Computed properties of Al5N2As2Sb (Cm)

Al5N2As2Sb was built from In5N2As2Sb (Cm; itself made from InAs by substitution) by replacing In by Al.

We optimised the atoms and lattice with plane-wave r2SCAN in VASP, keeping the symmetry. For comparison we relaxed it with PBEsol (VASP) and the machine-learned potential PET-MAD-S 1.6.

Computing times, on virtual CPUs of a shared Intel Xeon server
Method | k-points | One run
r2SCAN (VASP) | 9×9×9 | not given
r2SCAN (GPAW) | 9×9×9 | 52 min on 8 CPUs
PBEsol (VASP) | 9×9×9 | not given
r2SCAN-L (VASP) | 9×9×9 | not given
HSE06 (VASP) | 8×8×8 | not given
PET-MAD-S 1.6 | n/a | under 1 s on 1 CPU
One run is the wall time to compute the 10-atom cell from scratch, at fixed geometry with those k-points, plus any analysis of its bands, orbitals and charges, which differs between methods. HSE06 (VASP) takes its exact exchange from every second k-point along each axis.

The density of states is a broadened average over interpolated bands, and can be 20% or more from the value at the Fermi level itself.

{"space_group": "Cm (No. 8)", "abc_angstrom": [12.171, 3.65, 9.18], "angles": [90, 120.68, 90], "sites": [["N", "2a", 0.0081, 0, 0.005], ["N", "2a", 0.778, 0, 0.1831], ["As", "2a", 0.2305, 0, 0.8558], ["As", "2a", 0.4033, 0, 0.6071], ["Al", "2a", 0.1899, 0, 0.0911], ["Al", "2a", 0.4446, 0, 0.9001], ["Al", "2a", 0.6187, 0, 0.6711], ["Al", "2a", 0.8113, 0, 0.4091], ["Al", "2a", 0.9323, 0, 0.1592], ["Sb", "2a", 0.5833, 0, 0.3685]]}

Property | r2SCAN | PBEsol | PET-MAD-S 1.6
Formation energy (eV/atom) | −0.588 | −0.481 | −0.570
Volume per atom (Å³) | 17.54 | 17.39 | 17.34
Bulk modulus (GPa) | n/a | n/a | 97
Density of states at E_F (states/eV per atom) | 0.11 | 0.13 | n/a

It has no band gap in r2SCAN, and the states at the Fermi level are mainly Sb p and Al p. It has none in HSE06 either.

At 0 K, PET-MAD-S 1.6 finds no imaginary vibration in a supercell of 40 atoms.